Relaxed structures: GeSi4C5

A uniaxial stress strained GeSi4C5 along [010]. Positive strain is tensile. Indices refer to the conventional cell of the ordered crystal (Cm). On the cubic axes of the simpler crystal in which Si and Ge aren't told apart, [010] is of the type <110>. The atoms and the rest of the lattice relaxed, so that the only stress is the imposed one.

GeSi4C5 (Cm), -1.5% uniaxial strain along [010], relaxed in PBE (Quantum ESPRESSO):
{"group": "Cm", "cell": {"a": 10.38, "b": 3.082, "c": 7.673, "beta": 119.23}, "sites": [["C", "2a", 0.0924, 0.5, 0.3875], ["C", "2a", 0.2018, 0, 0.8102], ["C", "2a", 0.2982, 0.5, 0.2011], ["C", "2a", 0.4078, 0, 0.6016], ["C", "2a", 0.4983, 0.5, 0.9974], ["Ge", "2a", 0.2004, 0, 0.5499], ["Si", "2a", 0.0027, 0, 0.7525], ["Si", "2a", 0.0983, 0.5, 0.1459], ["Si", "2a", 0.3015, 0.5, 0.9551], ["Si", "2a", 0.3987, 0, 0.3487]]}

GeSi4C5 (Cm), +1.5% uniaxial strain along [010], relaxed in PBE (Quantum ESPRESSO):
{"group": "Cm", "cell": {"a": 10.374, "b": 3.176, "c": 7.655, "beta": 119.82}, "sites": [["C", "2a", 0.0928, 0.5, 0.3881], ["C", "2a", 0.2025, 0, 0.8111], ["C", "2a", 0.2987, 0.5, 0.2018], ["C", "2a", 0.4083, 0, 0.6025], ["C", "2a", 0.4989, 0.5, 0.9982], ["Ge", "2a", 0.1996, 0, 0.5487], ["Si", "2a", 0.0023, 0, 0.7519], ["Si", "2a", 0.0977, 0.5, 0.1451], ["Si", "2a", 0.3011, 0.5, 0.9544], ["Si", "2a", 0.3981, 0, 0.348]]}

GeSi4C5 (Cm), +3% uniaxial strain along [010], relaxed in PBE (Quantum ESPRESSO):
{"group": "Cm", "cell": {"a": 10.371, "b": 3.222, "c": 7.645, "beta": 120.12}, "sites": [["C", "2a", 0.0929, 0.5, 0.3883], ["C", "2a", 0.2028, 0, 0.8116], ["C", "2a", 0.299, 0.5, 0.2021], ["C", "2a", 0.4086, 0, 0.603], ["C", "2a", 0.4991, 0.5, 0.9986], ["Ge", "2a", 0.1992, 0, 0.5482], ["Si", "2a", 0.0021, 0, 0.7517], ["Si", "2a", 0.0975, 0.5, 0.1447], ["Si", "2a", 0.3009, 0.5, 0.9542], ["Si", "2a", 0.3978, 0, 0.3477]]}

GeSi4C5 (Cm), +3% uniaxial strain along [010], other dimensions held, relaxed in PBE (Quantum ESPRESSO):
{"group": "Cm", "cell": {"a": 10.377, "b": 3.222, "c": 7.664, "beta": 119.52}, "sites": [["C", "2a", 0.093, 0.5, 0.3884], ["C", "2a", 0.2027, 0, 0.8115], ["C", "2a", 0.299, 0.5, 0.2021], ["C", "2a", 0.4086, 0, 0.6029], ["C", "2a", 0.4991, 0.5, 0.9987], ["Ge", "2a", 0.1991, 0, 0.5481], ["Si", "2a", 0.0021, 0, 0.7517], ["Si", "2a", 0.0976, 0.5, 0.1448], ["Si", "2a", 0.3009, 0.5, 0.9541], ["Si", "2a", 0.3979, 0, 0.3478]]}
